Computed properties of Sc3AlO6 (R3)

This crystal was modelled from In3AlO6 (R3; itself made from In2O3 by substitution) by replacing In by Sc.

Method
PBEsol: plane-wave DFT (VASP), gave the structure
SevenNet-l3i5: machine-learned potential, relaxed for itself
PBE: plane-wave DFT (Quantum ESPRESSO), at the PBEsol geometry

Computing times, on virtual CPUs of a shared server
Method | k-points | One run
PBEsol (VASP) | 5×5×5 | not given
PBE (Quantum ESPRESSO) | 5×5×5 | 3.4 min on 1 CPU
SevenNet-l3i5 | n/a | under 1 s on 1 CPU
One run is the wall time to compute the 10-atom cell from scratch, at fixed geometry with those k-points, plus any analysis of its bands, orbitals and charges, which differs between methods.

In PBE, the conduction edge lies off the points of symmetry and was only roughly located, which at times puts the electron mass 10% or more off.

Structure
data_Sc3AlO6
_symmetry_space_group_name_H-M 'R3'
_symmetry_Int_Tables_number 146
_cell_length_a 5.193
_cell_length_b 5.193
_cell_length_c 13.795
_cell_angle_alpha 90
_cell_angle_beta 90
_cell_angle_gamma 120
loop_
_atom_site_label
_atom_site_fract_x
_atom_site_fract_y
_atom_site_fract_z
O1 0.3271 0.2941 0.2494
O2 0.3853 0.0397 0.0883
Al1 0 0 0.8497
Sc1 0 0 0.3562
Sc2 0 0 0.1427
Sc3 0 0 0.6383

Sc has 6 O at 2.03 to 2.20 Å; Al has 6 O at 1.91 to 1.98 Å.

Stability
At 0 K, SevenNet-l3i5 finds no imaginary vibration in a supercell of 80 atoms.

Properties
Property | Method and value
Band gap (eV) | PBEsol gives 4.35, PBE gives 4.42
Formation energy (eV/atom) | PBEsol gives −3.472, SevenNet-l3i5 gives −3.352
Volume per atom (Å³) | PBEsol gives 10.74, SevenNet-l3i5 gives 11.08
Bulk modulus (GPa) | SevenNet-l3i5 gives 178
Harmonic-mean electron mass (m_e) | PBE gives 2.458

In PBEsol the gap is indirect; the valence edge is mainly O p; the conduction edge is mainly Sc d.